Relaxed structures: CuSn2ZnO4

Hydrostatic pressure was applied to CuSn2ZnO4. The atoms and the lattice relaxed at each pressure.

CuSn2ZnO4 (P4mm), unstable to distortion according to a learned potential, relaxed in r2SCAN+D3(BJ) (VASP):
{"group": "P4mm", "cell": {"a": 3.813, "c": 7.792}, "sites": [["Cu", "1a", 0, 0, 0.6025], ["O", "2c", 0, 0.5, 0.5594], ["O", "2c", 0, 0.5, 0.9536], ["Sn", "1a", 0, 0, 0.0921], ["Sn", "1b", 0.5, 0.5, 0.4071], ["Zn", "1b", 0.5, 0.5, 0.8724]]}

CuSn2ZnO4 (P4mm), at 0.5 GPa, relaxed in r2SCAN+D3(BJ) (VASP):
{"group": "P4mm", "cell": {"a": 3.806, "c": 7.722}, "sites": [["Cu", "1a", 0, 0, 0.6041], ["O", "2c", 0, 0.5, 0.5602], ["O", "2c", 0, 0.5, 0.9534], ["Sn", "1a", 0, 0, 0.0929], ["Sn", "1b", 0.5, 0.5, 0.4061], ["Zn", "1b", 0.5, 0.5, 0.8696]]}

CuSn2ZnO4 (P4mm), at 0.5 GPa, relaxed in PBE+D3(BJ) (VASP):
{"group": "P4mm", "cell": {"a": 3.84, "c": 7.752}, "sites": [["Cu", "1a", 0, 0, 0.6027], ["O", "2c", 0, 0.5, 0.5583], ["O", "2c", 0, 0.5, 0.9555], ["Sn", "1a", 0, 0, 0.0964], ["Sn", "1b", 0.5, 0.5, 0.4027], ["Zn", "1b", 0.5, 0.5, 0.8708]]}

CuSn2ZnO4 (P4mm), at 1 GPa, relaxed in r2SCAN+D3(BJ) (VASP):
{"group": "P4mm", "cell": {"a": 3.801, "c": 7.662}, "sites": [["Cu", "1a", 0, 0, 0.6051], ["O", "2c", 0, 0.5, 0.5605], ["O", "2c", 0, 0.5, 0.9535], ["Sn", "1a", 0, 0, 0.094], ["Sn", "1b", 0.5, 0.5, 0.4049], ["Zn", "1b", 0.5, 0.5, 0.868]]}

CuSn2ZnO4 (P4mm), at 1 GPa, relaxed in PBE+D3(BJ) (VASP):
{"group": "P4mm", "cell": {"a": 3.834, "c": 7.689}, "sites": [["Cu", "1a", 0, 0, 0.6037], ["O", "2c", 0, 0.5, 0.5586], ["O", "2c", 0, 0.5, 0.9555], ["Sn", "1a", 0, 0, 0.0974], ["Sn", "1b", 0.5, 0.5, 0.4015], ["Zn", "1b", 0.5, 0.5, 0.8693]]}

CuSn2ZnO4 (P4mm), at 1.5 GPa, relaxed in r2SCAN+D3(BJ) (VASP):
{"group": "P4mm", "cell": {"a": 3.796, "c": 7.615}, "sites": [["Cu", "1a", 0, 0, 0.6059], ["O", "2c", 0, 0.5, 0.5606], ["O", "2c", 0, 0.5, 0.9536], ["Sn", "1a", 0, 0, 0.0947], ["Sn", "1b", 0.5, 0.5, 0.4039], ["Zn", "1b", 0.5, 0.5, 0.8671]]}

CuSn2ZnO4 (P4mm), at 1.5 GPa, relaxed in PBE+D3(BJ) (VASP):
{"group": "P4mm", "cell": {"a": 3.829, "c": 7.632}, "sites": [["Cu", "1a", 0, 0, 0.6048], ["O", "2c", 0, 0.5, 0.5589], ["O", "2c", 0, 0.5, 0.9555], ["Sn", "1a", 0, 0, 0.0982], ["Sn", "1b", 0.5, 0.5, 0.4004], ["Zn", "1b", 0.5, 0.5, 0.8677]]}

CuSn2ZnO4 (P4mm), at 2 GPa, relaxed in r2SCAN+D3(BJ) (VASP):
{"group": "P4mm", "cell": {"a": 3.792, "c": 7.568}, "sites": [["Cu", "1a", 0, 0, 0.6065], ["O", "2c", 0, 0.5, 0.5606], ["O", "2c", 0, 0.5, 0.9538], ["Sn", "1a", 0, 0, 0.0957], ["Sn", "1b", 0.5, 0.5, 0.4028], ["Zn", "1b", 0.5, 0.5, 0.8664]]}

CuSn2ZnO4 (P4mm), at 2 GPa, relaxed in PBE+D3(BJ) (VASP):
{"group": "P4mm", "cell": {"a": 3.823, "c": 7.583}, "sites": [["Cu", "1a", 0, 0, 0.6058], ["O", "2c", 0, 0.5, 0.5594], ["O", "2c", 0, 0.5, 0.9555], ["Sn", "1a", 0, 0, 0.0989], ["Sn", "1b", 0.5, 0.5, 0.3995], ["Zn", "1b", 0.5, 0.5, 0.8661]]}
